Relaxed structures: Ga4PAs2Sb

In Ga4PAs2Sb, a fraction x of the Sb atoms was replaced by Bi. Every composition used one cell of 16 atoms with 2 of these sites, and the atoms and the lattice relaxed.

Ga4PAs2Sb (P-4m2), relaxed in PBEsol (VASP):
{"group": "P-4m2", "cell": {"a": 4.044, "c": 11.431}, "sites": [["As", "2e", 0, 0, 0.2363], ["Ga", "2g", 0, 0.5, 0.1136], ["Ga", "2g", 0, 0.5, 0.6413], ["P", "1b", 0.5, 0.5, 0], ["Sb", "1c", 0.5, 0.5, 0.5]]}

Ga8P2As4BiSb (I-42m), relaxed in PBEsol (VASP):
{"group": "I-42m", "cell": {"a": 5.74, "c": 22.999}, "sites": [["As", "8h", 0, 0.5, 0.1328], ["Bi", "2a", 0, 0, 0], ["Ga", "8i", 0.2457, 0.2457, 0.5722], ["Ga", "8i", 0.2481, 0.2481, 0.8063], ["P", "4e", 0, 0, 0.2508], ["Sb", "2b", 0, 0, 0.5]]}

Ga4PAs2Bi (P-4m2), relaxed in r2SCAN (VASP):
{"group": "P-4m2", "cell": {"a": 4.081, "c": 11.59}, "sites": [["As", "2e", 0, 0, 0.2325], ["Bi", "1c", 0.5, 0.5, 0.5], ["Ga", "2g", 0, 0.5, 0.1118], ["Ga", "2g", 0, 0.5, 0.6472], ["P", "1b", 0.5, 0.5, 0]]}

Ga4PAs2Bi (P-4m2), relaxed in PBEsol (VASP):
{"group": "P-4m2", "cell": {"a": 4.072, "c": 11.579}, "sites": [["As", "2e", 0, 0, 0.2322], ["Bi", "1c", 0.5, 0.5, 0.5], ["Ga", "2g", 0, 0.5, 0.1114], ["Ga", "2g", 0, 0.5, 0.6476], ["P", "1b", 0.5, 0.5, 0]]}
